Relaxed structures: H2CdO2

One point defect at a time was put into strained H2CdO2: O vacancy; H interstitial; Cd interstitial. The perfect cell has 45 atoms. Its lattice was held, and the atoms relaxed.

H2CdO2 (P-3m1), under +1% of biaxial strain in the (0001) plane (on the ordered crystal's own axes), relaxed in PBE+D3(BJ) (VASP):
{"group": "P-3m1", "cell": {"a": 3.578, "c": 4.556}, "sites": [["Cd", "1a", 0, 0, 0], ["H", "2d", "1/3", "2/3", 0.4545], ["O", "2d", "1/3", "2/3", 0.2404]]}

A neutral O vacancy in H2CdO2 (P-3m1), under +1% of biaxial strain in the (0001) plane (on the ordered crystal's own axes), 45-atom cell, relaxed in PBE+D3(BJ) (VASP):
{"group": "R3m", "cell": {"a": 10.733, "c": 13.668}, "sites": [["Cd", "9b", 0.1082, 0.2164, 0.5566], ["Cd", "9b", 0.1104, 0.2208, 0.8932], ["Cd", "9b", 0.1108, 0.5554, 0.8898], ["H", "3a", 0, 0, 0.0455], ["H", "3a", 0, 0, 0.3744], ["H", "3a", 0, 0, 0.6197], ["H", "9b", 0.2088, 0.1044, 0.7422], ["H", "9b", 0.2201, 0.4402, 0.7407], ["H", "9b", 0.2208, 0.4417, 0.0698], ["H", "18c", 0.0086, 0.3383, 0.3751], ["O", "3a", 0, 0, 0.3031], ["O", "3a", 0, 0, 0.9741], ["O", "9b", 0.2212, 0.4424, 0.812], ["O", "9b", 0.2214, 0.4428, 0.4795], ["O", "9b", 0.2215, 0.443, 0.1412], ["O", "18c", 0.0005, 0.3295, 0.6371]]}

A neutral H interstitial in H2CdO2 (P-3m1), under +1% of biaxial strain in the (0001) plane (on the ordered crystal's own axes), 45-atom cell, relaxed in PBE+D3(BJ) (VASP):
46
Lattice="5.3665 3.0983 -4.556 -5.3665 3.0983 -4.556 0 6.1967 4.556" pbc="T T T"
H 1.635 5.079 -7.023
H -1.877 5.827 -6.959
H 0.211 8.209 -7.001
O -1.744 7.2 -5.7
O -3.542 4.106 -5.628
O 3.58 4.129 -5.614
O 1.809 7.261 -5.627
O -0.017 10.266 -5.53
Cd -1.799 3.083 -4.47
Cd -3.587 6.168 -4.547
Cd 3.598 6.203 -4.522
Cd 0.054 6.29 -4.525
Cd -1.773 9.23 -4.465
Cd 1.906 3.042 -4.448
O 1.757 5.129 -3.505
O -1.703 5.2 -3.527
O 0.009 8.264 -3.241
H -1.651 5.267 -2.551
H 0.06 2.011 -2.532
H 1.699 5.114 -2.528
H 3.653 8.329 -2.465
H -3.706 8.362 -2.454
H -0.329 7.816 -2.428
H -0.011 4.053 -2.074
H -2.099 7.314 -2.065
H 0.144 9.485 -2.11
H -0.73 10.741 -2.139
H -3.485 4.087 -2.044
H 3.784 4.481 -2.035
H 1.891 7.315 -1.992
O -0.122 10.236 -1.483
O 0.017 4.113 -1.099
O -1.752 7.26 -1.149
O 1.876 7.238 -1.017
Cd -3.5 6.22 0.024
Cd 0.043 6.177 -0.021
Cd -5.35 9.292 0
O 0.034 8.274 1.047
O 1.812 5.13 1.143
O -1.743 5.178 1.115
O -3.577 8.255 1.128
O 0.013 2.05 1.154
O 3.666 8.338 1.373
H -1.844 7.265 2.523
H 2.032 7.289 2.532
H -0.076 3.999 2.608

A neutral Cd interstitial in H2CdO2 (P-3m1), under +1% of biaxial strain in the (0001) plane (on the ordered crystal's own axes), 45-atom cell, relaxed in PBE+D3(BJ) (VASP):
46
Lattice="5.3665 3.0983 -4.556 -5.3665 3.0983 -4.556 0 6.1967 4.556" pbc="T T T"
H -1.353 4.819 -7.071
H 1.498 5.287 -7.068
H -0.532 8.061 -6.966
O -0.218 4.108 -5.852
O -1.748 7.307 -5.828
O 1.743 7.241 -5.689
O 0.011 10.23 -5.743
O -3.525 4.289 -5.64
O 3.527 4.109 -5.537
Cd -0.059 6.235 -4.656
Cd 1.597 3.21 -4.597
Cd -1.877 3.136 -4.449
Cd -3.529 6.321 -4.432
Cd 1.644 9.265 -4.426
Cd 5.178 3.259 -4.258
O 1.698 5.224 -3.587
O -1.784 5.218 -3.486
O -2.58 8.071 -3.256
O -0.038 8.195 -3.284
O -0.077 2.714 -3.165
O 3.056 7.977 -3.192
H -1.558 8.02 -3.14
H 1.619 5.175 -2.618
H -1.715 5.206 -2.514
H 0.426 7.861 -2.48
H 3.376 3.756 -2.11
H -3.732 4.334 -2.084
H 2.202 7.643 -2.075
H -0.105 9.741 -2.097
H 2.264 1.576 -1.893
H 0.041 3.593 -1.919
H -2.211 7.384 -1.776
O 1.652 7.452 -1.199
O 0.071 4.052 -1.001
O -1.959 7.206 -0.834
Cd -0.082 6.195 -0.366
Cd 3.42 6.448 -0.286
Cd -1.826 3.141 -0.034
O -3.791 8.358 1.07
O -0.088 2.186 1.315
O 3.496 8.257 1.259
H -1.484 5.306 1.668
H -0.009 7.969 1.651
Cd 0.867 5.836 2.103
H 0.013 3.484 2.538
H -1.731 7.163 2.607
